Zr4SiGe3 (Pmm2)

Zr4SiGe3 was built from PtSi (Pnma) by replacing 75% of the Si by Ge in an ordered pattern, then replacing Pt by Zr.

PBEsol: plane-wave DFT (VASP), gave the structure

Computing times, on virtual CPUs of a shared server
Method | k-points | One run
PBEsol (VASP) | 6×10×6 | 3.2 min on 4 CPUs
r2SCAN (VASP) | 6×10×6 | 4.9 min on 8 CPUs
One run is the wall time to compute the 8-atom cell from scratch, at fixed geometry with those k-points, plus any analysis of its bands, orbitals and charges, which differs between methods.

The density of states is a broadened average over interpolated bands, and can be 20% or more from the value at the Fermi level itself.

Method | Formation energy (eV/atom) | Volume per atom (Å³) | Density of states at E_F (states/eV per atom)
PBEsol | −0.592 | 20.63 | 0.36

It has no band gap in PBEsol, and the states at the Fermi level are mainly Zr d. The machine-learned potential SevenNet-l3i5 has no result, as it relaxes the crystal to another structure.

The crystal is orthorhombic (Pmm2). Its primitive cell in JSON:
{"lattice_angstrom": [[-0.0093, 6.7942, 0.0], [0.0, 0.0, 3.7492], [6.4801, 0.0089, 0.0]], "species": ["Ge", "Ge", "Ge", "Si", "Zr", "Zr", "Zr", "Zr"], "fractional": [[0.75, 0.25, 0.0841], [0.25, 0.75, 0.9161], [0.25, 0.25, 0.4166], [0.75, 0.75, 0.5832], [0.5026, 0.25, 0.7484], [0.5009, 0.75, 0.2516], [0.9974, 0.25, 0.7484], [0.9991, 0.75, 0.2516]]}